Relaxed structures: CsNaPbF6

In CsNaPbF6, every Na atom was replaced by Li, K or Ag. Each began in the structure of CsNaPbF6, and the atoms and the lattice relaxed within its symmetry.

CsNaPbF6 (P312), relaxed in PBEsol+D3 (GPAW):
{"group": "P312", "cell": {"a": 5.934, "c": 6.181}, "sites": [["Cs", "1a", 0, 0, 0], ["F", "6l", 0.3959, 0.0294, 0.6908], ["Na", "1d", "1/3", "2/3", 0.5], ["Pb", "1f", "2/3", "1/3", 0.5]]}

CsNaPbF6 (P312), relaxed in optB88-vdW (CP2K):
{"group": "P312", "cell": {"a": 6.024, "c": 6.247}, "sites": [["Cs", "1a", 0, 0, 0], ["F", "6l", 0.3955, 0.0265, 0.6908], ["Na", "1d", "1/3", "2/3", 0.5], ["Pb", "1f", "2/3", "1/3", 0.5]]}

CsLiPbF6 (P312), relaxed in PBEsol (our DFT code):
{"group": "P312", "cell": {"a": 5.539, "c": 6.473}, "sites": [["Cs", "1a", 0, 0, 0], ["F", "6l", 0.002, 0.387, 0.6806], ["Li", "1d", "1/3", "2/3", 0.5], ["Pb", "1f", "2/3", "1/3", 0.5]]}

CsLiPbF6 (P312), relaxed in PBEsol+D3 (GPAW):
{"group": "P312", "cell": {"a": 5.498, "c": 6.447}, "sites": [["Cs", "1a", 0, 0, 0], ["F", "6l", 0.0023, 0.3878, 0.6822], ["Li", "1d", "1/3", "2/3", 0.5], ["Pb", "1f", "2/3", "1/3", 0.5]]}

CsLiPbF6 (P312), relaxed in r2SCAN+rVV10 (our DFT code):
{"group": "P312", "cell": {"a": 5.445, "c": 6.518}, "sites": [["Cs", "1a", 0, 0, 0], ["F", "6l", 0.0056, 0.3864, 0.6784], ["Li", "1d", "1/3", "2/3", 0.5], ["Pb", "1f", "2/3", "1/3", 0.5]]}

CsLiPbF6 (P312), relaxed in optB88-vdW (CP2K):
{"group": "P312", "cell": {"a": 5.594, "c": 6.472}, "sites": [["Cs", "1a", 0, 0, 0], ["F", "6l", 0.0048, 0.3929, 0.6847], ["Li", "1d", "1/3", "2/3", 0.5], ["Pb", "1f", "2/3", "1/3", 0.5]]}

CsKPbF6 (P312), relaxed in PBEsol (our DFT code):
{"group": "P312", "cell": {"a": 6.468, "c": 5.863}, "sites": [["Cs", "1a", 0, 0, 0], ["F", "6l", 0.403, 0.0612, 0.6987], ["K", "1d", "1/3", "2/3", 0.5], ["Pb", "1f", "2/3", "1/3", 0.5]]}

CsKPbF6 (P312), relaxed in PBEsol+D3 (GPAW):
{"group": "P312", "cell": {"a": 6.466, "c": 5.703}, "sites": [["Cs", "1a", 0, 0, 0], ["F", "6l", 0.4047, 0.0611, 0.7035], ["K", "1d", "1/3", "2/3", 0.5], ["Pb", "1f", "2/3", "1/3", 0.5]]}

CsKPbF6 (P312), relaxed in r2SCAN+rVV10 (our DFT code):
{"group": "P312", "cell": {"a": 6.49, "c": 5.612}, "sites": [["Cs", "1a", 0, 0, 0], ["F", "6l", 0.4066, 0.0613, 0.7054], ["K", "1d", "1/3", "2/3", 0.5], ["Pb", "1f", "2/3", "1/3", 0.5]]}

CsAgPbF6 (P312), relaxed in PBEsol+D3 (GPAW):
{"group": "P312", "cell": {"a": 6.124, "c": 6.02}, "sites": [["Ag", "1d", "1/3", "2/3", 0.5], ["Cs", "1a", 0, 0, 0], ["F", "6l", 0.3986, 0.0425, 0.6967], ["Pb", "1f", "2/3", "1/3", 0.5]]}

CsAgPbF6 (P312), relaxed in optB88-vdW (CP2K):
{"group": "P312", "cell": {"a": 6.277, "c": 6.024}, "sites": [["Ag", "1d", "1/3", "2/3", 0.5], ["Cs", "1a", 0, 0, 0], ["F", "6l", 0.3977, 0.0436, 0.6972], ["Pb", "1f", "2/3", "1/3", 0.5]]}

CsAgPbF6 (P312), held on the lattice of CsNaPbF6, relaxed in r2SCAN (our DFT code):
{"group": "P312", "cell": {"a": 5.92, "c": 6.332}, "sites": [["Ag", "1d", "1/3", "2/3", 0.5], ["Cs", "1a", 0, 0, 0], ["F", "6l", 0.3887, 0.0427, 0.6915], ["Pb", "1f", "2/3", "1/3", 0.5]]}

CsAgPbF6 (P312), held on the lattice of CsNaPbF6, relaxed in PBEsol (our DFT code):
{"group": "P312", "cell": {"a": 5.969, "c": 6.235}, "sites": [["Ag", "1d", "1/3", "2/3", 0.5], ["Cs", "1a", 0, 0, 0], ["F", "6l", 0.3902, 0.0402, 0.6938], ["Pb", "1f", "2/3", "1/3", 0.5]]}

CsAgPbF6 (P312), held on the lattice of CsNaPbF6, relaxed in PBEsol+D3 (GPAW):
{"group": "P312", "cell": {"a": 5.933, "c": 6.183}, "sites": [["Ag", "1d", "1/3", "2/3", 0.5], ["Cs", "1a", 0, 0, 0], ["F", "6l", 0.3912, 0.0404, 0.6964], ["Pb", "1f", "2/3", "1/3", 0.5]]}

CsAgPbF6 (P312), held on the lattice of CsNaPbF6, relaxed in r2SCAN+rVV10 (our DFT code):
{"group": "P312", "cell": {"a": 5.876, "c": 6.248}, "sites": [["Ag", "1d", "1/3", "2/3", 0.5], ["Cs", "1a", 0, 0, 0], ["F", "6l", 0.388, 0.0414, 0.6947], ["Pb", "1f", "2/3", "1/3", 0.5]]}

CsAgPbF6 (P312), held on the lattice of CsNaPbF6, relaxed in optB88-vdW (CP2K):
{"group": "P312", "cell": {"a": 6.024, "c": 6.249}, "sites": [["Ag", "1d", "1/3", "2/3", 0.5], ["Cs", "1a", 0, 0, 0], ["F", "6l", 0.3921, 0.0398, 0.6987], ["Pb", "1f", "2/3", "1/3", 0.5]]}
